Crystal record: K2LaSbTe3S (Pm)

This crystal was modelled from Na2LaSbTe4 (P2/m) by replacing 25% of the Te by S in an ordered pattern, then replacing Na by K.

We optimised the atoms and lattice with plane-wave r2SCAN in our DFT code, keeping the symmetry. We then ran G0W0@r2SCAN (VASP) on the result. For comparison we relaxed it with PBEsol (VASP).

Computing times, on virtual CPUs of a shared AMD EPYC server
Method | k-points | One run
r2SCAN (our DFT code) | 4×6×3 | 97 s on 1 CPU
r2SCAN (VASP) | 4×6×3 | not given
PBEsol (VASP) | 4×6×3 | not given
r2SCAN+D3(BJ)+SOC (our DFT code) | 4×6×3 | 1.7 min on 2 CPUs
mTASK (VASP) | 4×6×3 | not given
r2SCANh (VASP) | 2×3×2 | not given
HSE06 (our DFT code) | 2×4×2 | 1.9 min on 1 CPU
G0W0@r2SCAN (VASP) | 2×4×2 | not given
evGW@r2SCAN (VASP) | 2×2×2 | not given
One run is the wall time to compute the 8-atom cell from scratch, at fixed geometry with those k-points, plus any analysis of its bands, orbitals and charges, which differs between methods. Semilocal runs correct the energies, forces and stresses of HSE06 (our DFT code) for a coarse k-mesh, and a single run's time leaves them out.

The G0W0@r2SCAN gap is rough, as its basis and k-mesh aren't fully converged. Spin-orbit coupling is left out of the properties listed below, though the crystal holds Sb and Te. The formation energy's elemental references include the S8 molecule.

data_K2LaSbTe3S
_symmetry_space_group_name_H-M 'Pm'
_symmetry_Int_Tables_number 6
_cell_length_a 7.977
_cell_length_b 4.454
_cell_length_c 8.484
_cell_angle_alpha 90
_cell_angle_beta 108.64
_cell_angle_gamma 90
loop_
_atom_site_label
_atom_site_fract_x
_atom_site_fract_y
_atom_site_fract_z
K1 0.0075 0 0.9942
K2 0.4733 0.5 0.9757
Sb1 0.5198 0 0.4845
S1 0.2128 0 0.7167
Te1 0.7536 0 0.2887
Te2 0.2704 0.5 0.2855
Te3 0.7302 0.5 0.7174
La1 0.0324 0.5 0.5372

At 0 K, the machine-learned potential PET-OMat-S+D3(BJ) finds no imaginary vibration in a supercell of 16 atoms.

Method | Band gap (eV) | Formation energy (eV/atom) | Volume per atom (Å³)
r2SCAN | 1.66 | −1.261 | 35.70
G0W0@r2SCAN | 2.20 | n/a | n/a
PBEsol | 1.44 | −1.048 | 34.14

In r2SCAN the gap is indirect; the valence edge is mainly Te p. evGW@r2SCAN tends to overestimate gaps. The self-consistent evGW@r2SCAN in the program VASP gives a band gap of 2.51 eV.